Relaxed structures: Cu3TaSe2S2

Biaxial strain was applied to Cu3TaSe2S2 in the (001) plane. Positive strain is tensile. The atoms and the rest of the lattice relaxed, so that the only stress is the imposed one.

Cu3TaSe2S2 (Cmm2), relaxed in LDA (GPAW):
{"group": "Cmm2", "cell": {"a": 7.575, "b": 7.83, "c": 5.438}, "sites": [["Cu", "2a", 0, 0, 0.4948], ["Cu", "4c", 0.25, 0.25, 0.0115], ["S", "4e", 0, 0.2373, 0.2461], ["Se", "4d", 0.2366, 0.5, 0.7458], ["Ta", "2a", 0, 0, 0.9983]]}

Cu3TaSe2S2 (Cmm2), -1% biaxial strain in the (001) plane, relaxed in PBEsol (VASP):
{"group": "Cmm2", "cell": {"a": 7.596, "b": 7.855, "c": 5.535}, "sites": [["Cu", "2a", 0, 0, 0.5056], ["Cu", "4c", 0.25, 0.25, 0.9883], ["S", "4e", 0, 0.2372, 0.7547], ["Se", "4d", 0.2366, 0.5, 0.2534], ["Ta", "2a", 0, 0, 0.0016]]}

Cu3TaSe2S2 (Cmm2), -1% biaxial strain in the (001) plane, relaxed in LDA (GPAW):
{"group": "Cmm2", "cell": {"a": 7.499, "b": 7.752, "c": 5.46}, "sites": [["Cu", "2a", 0, 0, 0.4948], ["Cu", "4c", 0.25, 0.25, 0.0113], ["S", "4e", 0, 0.2389, 0.2473], ["Se", "4d", 0.2349, 0.5, 0.7448], ["Ta", "2a", 0, 0, 0.9985]]}

Cu3TaSe2S2 (Cmm2), -1% biaxial strain in the (001) plane, relaxed in PBE (CP2K):
{"group": "Cmm2", "cell": {"a": 7.753, "b": 8.049, "c": 5.655}, "sites": [["Cu", "2a", 0, 0, 0.4945], ["Cu", "4c", 0.25, 0.25, 0.0102], ["S", "4e", 0, 0.2327, 0.2414], ["Se", "4d", 0.2405, 0.5, 0.7511], ["Ta", "2a", 0, 0, 0.0001]]}

Cu3TaSe2S2 (Cmm2), +1% biaxial strain in the (001) plane, relaxed in PBEsol (VASP):
{"group": "Cmm2", "cell": {"a": 7.75, "b": 8.014, "c": 5.496}, "sites": [["Cu", "2a", 0, 0, 0.5056], ["Cu", "4c", 0.25, 0.25, 0.9878], ["S", "4e", 0, 0.234, 0.7569], ["Se", "4d", 0.24, 0.5, 0.2516], ["Ta", "2a", 0, 0, 0.0018]]}

Cu3TaSe2S2 (Cmm2), +1% biaxial strain in the (001) plane, relaxed in LDA (GPAW):
{"group": "Cmm2", "cell": {"a": 7.65, "b": 7.908, "c": 5.419}, "sites": [["Cu", "2a", 0, 0, 0.5052], ["Cu", "4c", 0.25, 0.25, 0.9883], ["S", "4e", 0, 0.2357, 0.755], ["Se", "4d", 0.2382, 0.5, 0.2532], ["Ta", "2a", 0, 0, 0.0019]]}

Cu3TaSe2S2 (Cmm2), +1% biaxial strain in the (001) plane, relaxed in PBE (CP2K):
{"group": "Cmm2", "cell": {"a": 7.91, "b": 8.211, "c": 5.616}, "sites": [["Cu", "2a", 0, 0, 0.5027], ["Cu", "4c", 0.25, 0.25, 0.9905], ["S", "4e", 0, 0.2295, 0.7608], ["Se", "4d", 0.2437, 0.5, 0.2474], ["Ta", "2a", 0, 0, 0]]}

Cu3TaSe2S2 (Cmm2), +2% biaxial strain in the (001) plane, relaxed in PBEsol (VASP):
{"group": "Cmm2", "cell": {"a": 7.826, "b": 8.093, "c": 5.479}, "sites": [["Cu", "2a", 0, 0, 0.5057], ["Cu", "4c", 0.25, 0.25, 0.9877], ["S", "4e", 0, 0.2325, 0.7579], ["Se", "4d", 0.2418, 0.5, 0.2506], ["Ta", "2a", 0, 0, 0.0019]]}

Cu3TaSe2S2 (Cmm2), +2% biaxial strain in the (001) plane, relaxed in LDA (GPAW):
{"group": "Cmm2", "cell": {"a": 7.726, "b": 7.987, "c": 5.401}, "sites": [["Cu", "2a", 0, 0, 0.4948], ["Cu", "4c", 0.25, 0.25, 0.012], ["S", "4e", 0, 0.2341, 0.2439], ["Se", "4d", 0.2399, 0.5, 0.7477], ["Ta", "2a", 0, 0, 0.998]]}

Cu3TaSe2S2 (Cmm2), +2% biaxial strain in the (001) plane, relaxed in PBE (CP2K):
{"group": "Cmm2", "cell": {"a": 7.988, "b": 8.293, "c": 5.598}, "sites": [["Cu", "2a", 0, 0, 0.5027], ["Cu", "4c", 0.25, 0.25, 0.9904], ["S", "4e", 0, 0.228, 0.7617], ["Se", "4d", 0.2454, 0.5, 0.2465], ["Ta", "2a", 0, 0, 0]]}

Cu3TaSe2S2 (Cmm2), +2% biaxial strain in the (001) plane, other dimensions held, relaxed in PBEsol (VASP):
{"group": "Cmm2", "cell": {"a": 7.826, "b": 8.093, "c": 5.513}, "sites": [["Cu", "2a", 0, 0, 0.5059], ["Cu", "4c", 0.25, 0.25, 0.9877], ["S", "4e", 0, 0.2321, 0.7586], ["Se", "4d", 0.2423, 0.5, 0.2499], ["Ta", "2a", 0, 0, 0.0018]]}

Cu3TaSe2S2 (Cmm2), +2% biaxial strain in the (001) plane, other dimensions held, relaxed in LDA (GPAW):
{"group": "Cmm2", "cell": {"a": 7.726, "b": 7.987, "c": 5.438}, "sites": [["Cu", "2a", 0, 0, 0.4945], ["Cu", "4c", 0.25, 0.25, 0.012], ["S", "4e", 0, 0.2337, 0.2431], ["Se", "4d", 0.2405, 0.5, 0.7486], ["Ta", "2a", 0, 0, 0.9981]]}

Cu3TaSe2S2 (Cmm2), +2% biaxial strain in the (001) plane, other dimensions held, relaxed in PBE (CP2K):
{"group": "Cmm2", "cell": {"a": 7.988, "b": 8.293, "c": 5.636}, "sites": [["Cu", "2a", 0, 0, 0.5027], ["Cu", "4c", 0.25, 0.25, 0.9904], ["S", "4e", 0, 0.2277, 0.7625], ["Se", "4d", 0.2459, 0.5, 0.2458], ["Ta", "2a", 0, 0, 0.9999]]}
